Relaxed structures: In2Ge2O7

In In2Ge2O7, one In atom in 8 was replaced by Mg or Sn. All runs used one cell of 44 atoms, in which the atoms and the lattice relaxed.

Mg substituting for In in In2Ge2O7 (Fd-3m), 1 in 8, spin-polarized, relaxed in PBEsol (VASP):
{"group": "P2/m", "cell": {"a": 6.891, "b": 6.899, "c": 9.744, "beta": 90.1}, "sites": [["Ge", "1a", 0, 0, 0], ["Ge", "1d", 0.5, 0, 0], ["Ge", "1f", 0, 0.5, 0.5], ["Ge", "1h", 0.5, 0.5, 0.5], ["Ge", "4o", 0.2502, 0.2494, 0.2504], ["In", "1b", 0, 0.5, 0], ["In", "1e", 0.5, 0.5, 0], ["In", "1g", 0.5, 0, 0.5], ["In", "4o", 0.2464, 0.2475, 0.7466], ["Mg", "1c", 0, 0, 0.5], ["O", "2m", 0.2444, 0, 0.6201], ["O", "2m", 0.2495, 0, 0.9203], ["O", "2m", 0.251, 0, 0.3276], ["O", "2n", 0.2493, 0.5, 0.8726], ["O", "2n", 0.2499, 0.5, 0.5791], ["O", "2n", 0.2508, 0.5, 0.1693], ["O", "4o", 0.0458, 0.2048, 0.1246], ["O", "4o", 0.0468, 0.2967, 0.3748], ["O", "4o", 0.4549, 0.2047, 0.1248], ["O", "4o", 0.4551, 0.2962, 0.3748]]}

Sn substituting for In in In2Ge2O7 (Fd-3m), 1 in 8, relaxed in PBEsol (VASP):
{"group": "P2/m", "cell": {"a": 6.932, "b": 6.916, "c": 9.792, "beta": 90.14}, "sites": [["Ge", "1a", 0, 0, 0], ["Ge", "1d", 0.5, 0, 0], ["Ge", "1f", 0, 0.5, 0.5], ["Ge", "1h", 0.5, 0.5, 0.5], ["Ge", "4o", 0.2499, 0.2506, 0.2492], ["In", "1b", 0, 0.5, 0], ["In", "1c", 0, 0, 0.5], ["In", "1e", 0.5, 0.5, 0], ["In", "4o", 0.2472, 0.2505, 0.7516], ["O", "2m", 0.2496, 0, 0.9212], ["O", "2m", 0.2496, 0, 0.626], ["O", "2m", 0.2517, 0, 0.3288], ["O", "2n", 0.2495, 0.5, 0.8761], ["O", "2n", 0.2501, 0.5, 0.1706], ["O", "2n", 0.2503, 0.5, 0.5806], ["O", "4o", 0.046, 0.2043, 0.1248], ["O", "4o", 0.0464, 0.2952, 0.3751], ["O", "4o", 0.4528, 0.295, 0.3761], ["O", "4o", 0.4553, 0.2046, 0.1255], ["Sn", "1g", 0.5, 0, 0.5]]}
